Computed properties of LiTiRuBi (F-43m)

This crystal was built from LiTiRuSb (F-43m) by replacing Sb by Bi.

We optimised the atoms and lattice with plane-wave r2SCAN in VASP, keeping the symmetry. We then ran the hybrid HSE06 (VASP) on the result.

Computing times, on virtual CPUs of a shared Intel Xeon server
Method | k-points | One run
r2SCAN (VASP) | 8×8×8 | not given
SCAN (GPAW) | 8×8×8 | 2 min on 4 CPUs
HSE06 (VASP) | 5×5×5 | not given
One run is the wall time to compute the 4-atom cell from scratch, at fixed geometry with those k-points, plus any analysis of its bands, orbitals and charges, which differs between methods.

Spin-orbit coupling is left out of the gap, though the crystal holds Bi. A mobility here is the drift mobility that phonons alone allow, with no impurities, defects or alloy disorder; a Hall mobility can be 0.6 to 2 times that. It is from the Boltzmann equation at the r2SCAN geometry, with bands fitted to a separate HSE06 run and spin–orbit coupling added. The phonons and couplings are PBEsol's, as the program for them takes no meta-GGA. The phonons are adjusted to match the speeds of sound and zone-centre vibrations of r2SCAN (VASP), and PBEsol's permittivity is lowered by a rule tuned to measured ones. In tests with r2SCAN the mobility was 0.7 to 1.2 times the highest measured one for the purest crystals (Si, Ge, GaAs and InP). Across 33 crystals this ratio was typically 1.3, as it was with PBEsol, and between 0.8 and 5 in four cases out of five. A change of under about 10% can be numerical. For electrons, two kinds of valley lie so close in energy that HSE06's usual error could change the mobility greatly.

Cubic, F-43m (No. 216), with a = 6.374 Å
Li 4a (0, 0, 0)
Ti 4c (1/4, 1/4, 1/4)
Ru 4b (0, 0, 1/2)
Bi 4d (1/4, 1/4, 3/4)

Property | Method and value
Band gap (eV) | r2SCAN gives 1.02, HSE06 gives 1.32
Formation energy (eV/atom) | r2SCAN gives −0.340
Volume per atom (Å³) | r2SCAN gives 16.18
Electron mobility at 300 K (mean over directions), in cm²/(V s) | r2SCAN gives 111.2

In r2SCAN the gap is indirect; the valence edge is mainly Ru d and Ti d; the conduction edge is mainly Bi s and Ti s. optPBE-vdW typically makes a semiconductor's gap 1.0 eV too narrow. OptPBE-vdW in the program VASP disagrees on the band gap, giving 0.53 eV. All-electron AM05 in the program Elk disagrees on the band gap, giving 0.65 eV.

At 0 K, r2SCAN finds no imaginary vibration at the zone centre.